Relaxed structures: Si2C

In Si2C, one C atom in 12 (site 1 of 4) was replaced by B, N or S. All runs used one cell of 36 atoms, in which the atoms and the lattice relaxed.

Si2C (Cm), relaxed in r2SCAN:
{"group": "Cm", "cell": {"a": 14.685, "b": 3.272, "c": 7.292, "beta": 109.3}, "sites": [["C", "2a", 0.3003, 0.5, 0.6217], ["C", "2a", 0.302, 0, 0.968], ["C", "2a", 0.4098, 0.5, 0.7547], ["C", "2a", 0.4979, 0.5, 0.6687], ["Si", "2a", 0.0759, 0.5, 0.7596], ["Si", "2a", 0.0778, 0.5, 0.0831], ["Si", "2a", 0.0998, 0, 0.3009], ["Si", "2a", 0.2454, 0.5, 0.8293], ["Si", "2a", 0.2628, 0, 0.4705], ["Si", "2a", 0.3487, 0, 0.2458], ["Si", "2a", 0.4182, 0, 0.906], ["Si", "2a", 0.4613, 0.5, 0.3917]]}

Si2C (Cm), relaxed in PBEsol:
{"group": "Cm", "cell": {"a": 14.715, "b": 3.157, "c": 7.32, "beta": 109.21}, "sites": [["C", "2a", 0.3022, 0, 0.9673], ["C", "2a", 0.3031, 0.5, 0.6252], ["C", "2a", 0.4107, 0.5, 0.7551], ["C", "2a", 0.4948, 0.5, 0.666], ["Si", "2a", 0.075, 0.5, 0.7449], ["Si", "2a", 0.0864, 0.5, 0.0808], ["Si", "2a", 0.0993, 0, 0.3158], ["Si", "2a", 0.2449, 0.5, 0.8262], ["Si", "2a", 0.2619, 0, 0.4734], ["Si", "2a", 0.3393, 0, 0.239], ["Si", "2a", 0.4222, 0, 0.9149], ["Si", "2a", 0.4601, 0.5, 0.3916]]}

B substituting for C (site 1 of 4) in Si2C (Cm), 1 in 12, relaxed in r2SCAN:
36
Lattice="2.4802 0 -6.902 -7.3789 4.87 -0.1149 7.3789 4.87 0.1149" pbc="T T T"
Si 3.403 1.661 -6.349
Si 3.368 4.87 -6.296
Si 3.403 8.079 -6.349
Si -0.38 1.611 -5.237
Si -0.372 4.87 -5.246
Si -0.38 8.129 -5.237
Si -4.117 4.87 -4.985
Si 3.215 3.228 -4.77
Si 3.215 6.512 -4.77
Si 0.956 3.243 -4.181
Si 0.956 6.497 -4.181
Si 8.407 4.87 -4.103
Si -2.192 4.87 -3.703
Si 5.175 3.26 -3.572
Si 5.175 6.48 -3.572
C -2.01 3.247 -2.643
C 5.3 4.87 -2.577
C -2.01 6.493 -2.643
C -6.468 4.87 -2.462
C 0.778 3.254 -2.284
C 0.778 6.486 -2.284
Si 1.722 1.619 -1.656
C -0.733 3.278 -1.716
B 6.694 4.87 -1.675
C -0.733 6.462 -1.716
Si 1.722 8.121 -1.656
Si 1.723 4.87 -1.61
Si -3.345 3.236 -1.222
Si -3.345 6.505 -1.222
Si 4.072 4.87 -1.114
Si -0.986 1.658 -0.662
Si -0.993 4.87 -0.675
Si -0.986 8.082 -0.662
C -2.854 4.87 -0.254
C 4.522 3.236 -0.122
C 4.522 6.504 -0.122

B substituting for C (site 1 of 4) in Si2C (Cm), 1 in 12, relaxed in PBEsol:
36
Lattice="2.4801 0 -6.9073 -7.3779 4.7713 -0.1148 7.3779 4.7713 0.1148" pbc="T T T"
Si 3.49 1.645 -6.366
Si 3.49 7.898 -6.366
Si 3.455 4.771 -6.306
Si -0.451 1.575 -5.269
Si -0.447 4.771 -5.281
Si -0.451 7.968 -5.269
Si -4.135 4.771 -4.936
Si 3.18 3.158 -4.698
Si 3.18 6.385 -4.698
Si 0.927 3.181 -4.19
Si 0.927 6.362 -4.19
Si 8.39 4.771 -4.12
Si -2.199 4.771 -3.688
Si 5.167 3.188 -3.56
Si 5.167 6.354 -3.56
C -1.983 3.181 -2.627
C 5.326 4.771 -2.561
C -1.983 6.361 -2.627
C -6.488 4.771 -2.48
C 0.749 3.189 -2.293
C 0.749 6.354 -2.293
Si 1.735 1.594 -1.725
C -0.723 3.209 -1.714
Si 1.734 4.771 -1.679
B 6.706 4.771 -1.675
C -0.723 6.333 -1.714
Si 1.735 7.949 -1.725
Si -3.342 3.169 -1.239
Si -3.342 6.374 -1.239
Si 4.073 4.771 -1.127
Si -0.964 1.619 -0.622
Si -0.971 4.771 -0.635
Si -0.964 7.923 -0.622
C -2.857 4.771 -0.263
C 4.52 3.172 -0.129
C 4.52 6.371 -0.129

N substituting for C (site 1 of 4) in Si2C (Cm), 1 in 12, relaxed in r2SCAN:
36
Lattice="2.4998 0 -6.8169 -7.3076 4.9501 -0.0672 7.3076 4.9501 0.0672" pbc="T T T"
Si 3.442 1.632 -6.211
Si 3.468 4.95 -6.244
Si 3.442 8.268 -6.211
Si -0.326 1.662 -5.168
Si -0.333 4.95 -5.168
Si -0.326 8.238 -5.168
Si 3.207 3.316 -4.751
Si -4.135 4.95 -4.774
Si 3.207 6.584 -4.751
Si 0.955 3.305 -4.163
Si 0.955 6.595 -4.163
Si 8.214 4.95 -4.082
Si 5.189 3.286 -3.569
Si -2.139 4.95 -3.641
Si 5.189 6.614 -3.569
C -1.974 3.309 -2.618
C -1.974 6.592 -2.618
C 5.358 4.95 -2.518
C 0.797 3.301 -2.261
C 0.797 6.599 -2.261
C 8.07 4.95 -2.168
C -0.701 3.298 -1.692
Si 1.702 4.95 -1.654
C -0.701 6.602 -1.692
Si 1.688 1.661 -1.623
N 6.597 4.95 -1.578
Si 1.688 8.239 -1.623
Si -3.296 3.311 -1.216
Si -3.296 6.589 -1.216
Si 3.997 4.95 -1.127
Si -0.949 1.69 -0.655
Si -0.947 4.95 -0.656
Si -0.949 8.21 -0.655
C -2.813 4.95 -0.259
C 4.505 3.305 -0.199
C 4.505 6.595 -0.199

N substituting for C (site 1 of 4) in Si2C (Cm), 1 in 12, relaxed in PBEsol:
36
Lattice="2.4924 0 -6.795 -7.2769 4.9205 -0.0637 7.2769 4.9205 0.0637" pbc="T T T"
Si 3.5 1.613 -6.183
Si 3.534 4.921 -6.228
Si 3.5 8.228 -6.183
Si -0.366 1.655 -5.17
Si -0.375 4.921 -5.168
Si -0.366 8.186 -5.17
Si 3.186 3.3 -4.723
Si -4.142 4.921 -4.718
Si 3.186 6.541 -4.723
Si 0.937 3.286 -4.161
Si 0.937 6.555 -4.161
Si 8.152 4.921 -4.076
Si -2.138 4.921 -3.61
Si 5.163 3.27 -3.541
Si 5.163 6.571 -3.541
C -1.946 3.288 -2.597
C -1.946 6.553 -2.597
C 5.361 4.921 -2.497
C 0.779 3.28 -2.258
C 0.779 6.561 -2.258
C 8.008 4.921 -2.161
Si 1.683 1.647 -1.661
C -0.689 3.278 -1.682
Si 1.699 4.921 -1.7
C -0.689 6.563 -1.682
Si 1.683 8.194 -1.661
N 6.575 4.921 -1.568
Si -3.283 3.292 -1.219
Si -3.283 6.549 -1.219
Si 3.978 4.921 -1.137
Si -0.929 1.684 -0.617
Si -0.924 4.921 -0.623
Si -0.929 8.157 -0.617
C -2.807 4.921 -0.266
C 4.476 3.284 -0.211
C 4.476 6.557 -0.211

S substituting for C (site 1 of 4) in Si2C (Cm), 1 in 12, relaxed in r2SCAN:
36
Lattice="2.5121 0 -6.7878 -7.3188 5.15 -0.0578 7.3188 5.15 0.0578" pbc="T T T"
Si 3.452 1.767 -6.215
Si 3.406 5.15 -6.158
Si 3.452 8.533 -6.215
Si -0.262 1.737 -5.081
Si -0.298 5.15 -5.126
Si -0.262 8.563 -5.081
Si -4.095 5.15 -4.924
Si 3.225 3.431 -4.732
Si 3.225 6.869 -4.732
Si 8.294 5.15 -4.151
Si 0.934 3.466 -4.143
Si 0.934 6.834 -4.143
Si -2.166 5.15 -3.645
Si 5.193 3.385 -3.526
Si 5.193 6.916 -3.526
C -1.997 3.488 -2.608
C 5.206 5.15 -2.602
C -1.997 6.812 -2.608
C -6.32 5.15 -2.337
C 0.796 3.511 -2.237
C 0.796 6.789 -2.237
C -0.713 3.566 -1.696
C -0.713 6.735 -1.696
Si 1.696 1.802 -1.625
Si 1.704 5.15 -1.569
S 6.648 5.15 -1.559
Si 1.696 8.498 -1.625
Si -3.32 3.453 -1.193
Si -3.32 6.847 -1.193
Si 4.022 5.15 -1.069
Si -0.989 5.15 -0.666
Si -0.962 2.007 -0.644
Si -0.962 8.293 -0.644
C -2.853 5.15 -0.258
C 4.521 3.388 -0.176
C 4.521 6.912 -0.176

S substituting for C (site 1 of 4) in Si2C (Cm), 1 in 12, relaxed in PBEsol:
36
Lattice="2.5033 0 -6.7727 -7.2973 5.0892 -0.0592 7.2973 5.0892 0.0592" pbc="T T T"
Si 3.54 1.751 -6.2
Si 3.54 8.428 -6.2
Si 3.448 5.089 -6.142
Si -0.314 1.717 -5.093
Si -0.367 5.089 -5.146
Si -0.314 8.461 -5.093
Si -4.096 5.089 -4.895
Si 3.192 3.386 -4.688
Si 3.192 6.793 -4.688
Si 0.917 3.435 -4.145
Si 8.263 5.089 -4.15
Si 0.917 6.744 -4.145
Si -2.176 5.089 -3.618
Si 5.164 3.349 -3.507
Si 5.164 6.83 -3.507
C -1.973 3.436 -2.592
C 5.211 5.089 -2.581
C -1.973 6.743 -2.592
C -6.305 5.089 -2.343
C 0.771 3.464 -2.241
C 0.771 6.714 -2.241
Si 1.696 1.785 -1.68
C -0.705 3.51 -1.694
C -0.705 6.668 -1.694
Si 1.696 8.394 -1.68
Si 1.698 5.089 -1.609
S 6.64 5.089 -1.53
Si -3.314 3.403 -1.203
Si -3.314 6.775 -1.203
Si 4.005 5.089 -1.068
Si -0.938 1.995 -0.57
Si -0.977 5.089 -0.64
Si -0.938 8.183 -0.57
C -2.861 5.089 -0.276
C 4.498 3.355 -0.182
C 4.498 6.823 -0.182
